Relaxed structures: Hf3NbRh12

Hydrostatic pressure was applied to Hf3NbRh12. The atoms and the lattice relaxed at each pressure.

Hf3NbRh12 (Im-3m), at 2 GPa, relaxed in r2SCAN (VASP):
{"group": "Im-3m", "cell": {"a": 7.782}, "sites": [["Hf", "6b", 0, 0, 0.5], ["Nb", "2a", 0, 0, 0], ["Rh", "24h", 0, 0.2483, 0.2483]]}

Hf3NbRh12 (Im-3m), at 2 GPa, relaxed in PBEsol (VASP):
{"group": "Im-3m", "cell": {"a": 7.735}, "sites": [["Hf", "6b", 0, 0, 0.5], ["Nb", "2a", 0, 0, 0], ["Rh", "24h", 0, 0.2483, 0.2483]]}

Hf3NbRh12 (Im-3m), at 4 GPa, relaxed in r2SCAN (VASP):
{"group": "Im-3m", "cell": {"a": 7.763}, "sites": [["Hf", "6b", 0, 0, 0.5], ["Nb", "2a", 0, 0, 0], ["Rh", "24h", 0, 0.2484, 0.2484]]}

Hf3NbRh12 (Im-3m), at 4 GPa, relaxed in PBEsol (VASP):
{"group": "Im-3m", "cell": {"a": 7.716}, "sites": [["Hf", "6b", 0, 0, 0.5], ["Nb", "2a", 0, 0, 0], ["Rh", "24h", 0, 0.2483, 0.2483]]}

Hf3NbRh12 (Im-3m), at 6 GPa, relaxed in r2SCAN (VASP):
{"group": "Im-3m", "cell": {"a": 7.744}, "sites": [["Hf", "6b", 0, 0, 0.5], ["Nb", "2a", 0, 0, 0], ["Rh", "24h", 0, 0.2484, 0.2484]]}

Hf3NbRh12 (Im-3m), at 6 GPa, relaxed in PBEsol (VASP):
{"group": "Im-3m", "cell": {"a": 7.697}, "sites": [["Hf", "6b", 0, 0, 0.5], ["Nb", "2a", 0, 0, 0], ["Rh", "24h", 0, 0.2484, 0.2484]]}

Hf3NbRh12 (Im-3m), at 8 GPa, relaxed in r2SCAN (VASP):
{"group": "Im-3m", "cell": {"a": 7.726}, "sites": [["Hf", "6b", 0, 0, 0.5], ["Nb", "2a", 0, 0, 0], ["Rh", "24h", 0, 0.2484, 0.2484]]}

Hf3NbRh12 (Im-3m), at 8 GPa, relaxed in PBEsol (VASP):
{"group": "Im-3m", "cell": {"a": 7.679}, "sites": [["Hf", "6b", 0, 0, 0.5], ["Nb", "2a", 0, 0, 0], ["Rh", "24h", 0, 0.2484, 0.2484]]}
